Relaxed structures: Cu3Si

Films of Cu3Si with (100) faces were cut to different thicknesses. Each has the bulk's composition, and bare surfaces. The in-plane lattice was held at the bulk's, and all atoms relaxed.

Cu3Si (I4/mmm), relaxed in PBEsol (Quantum ESPRESSO):
{"group": "I4/mmm", "cell": {"a": 3.588, "c": 7.132}, "sites": [["Cu", "2b", 0, 0, 0.5], ["Cu", "4d", 0, 0.5, 0.25], ["Si", "2a", 0, 0, 0]]}

The (100) surface of Cu3Si (I4/mmm), 3.6 Å film, relaxed in PBEsol (Quantum ESPRESSO):
8
Lattice="3.5882 0 0 0 7.1323 0 0 0 14.7975" pbc="T T F"
Cu 1.794 0 6.372
Cu 0 1.941 6.524
Cu 0 5.191 6.524
Si 1.794 3.566 6.819
Si 0 0 7.979
Cu 1.794 1.625 8.274
Cu 1.794 5.508 8.274
Cu 0 3.566 8.426

The (100) surface of Cu3Si (I4/mmm), 5.4 Å film, relaxed in PBEsol (Quantum ESPRESSO):
12
Lattice="3.5882 0 0 0 7.1323 0 0 0 16.595" pbc="T T F"
Cu 0 1.835 6.499
Cu 0 5.297 6.499
Cu 1.794 0 6.636
Si 1.794 3.566 6.553
Si 0 0 8.297
Cu 1.794 1.823 8.297
Cu 0 3.566 8.297
Cu 1.794 5.309 8.297
Cu 1.794 0 9.959
Si 1.794 3.566 10.042
Cu 0 1.835 10.096
Cu 0 5.297 10.096

The (100) surface of Cu3Si (I4/mmm), 7.2 Å film, relaxed in PBEsol (Quantum ESPRESSO):
16
Lattice="3.5882 0 0 0 7.1323 0 0 0 18.3924" pbc="T T F"
Si 1.794 3.566 6.549
Cu 1.794 0 6.6
Cu 0 1.93 6.553
Cu 0 5.202 6.553
Si 0 0 8.168
Cu 1.794 1.864 8.296
Cu 1.794 5.268 8.296
Cu 0 3.566 8.512
Cu 1.794 0 9.881
Cu 0 1.702 10.096
Cu 0 5.43 10.096
Si 1.794 3.566 10.225
Si 0 0 11.843
Cu 1.794 1.636 11.839
Cu 0 3.566 11.792
Cu 1.794 5.496 11.839
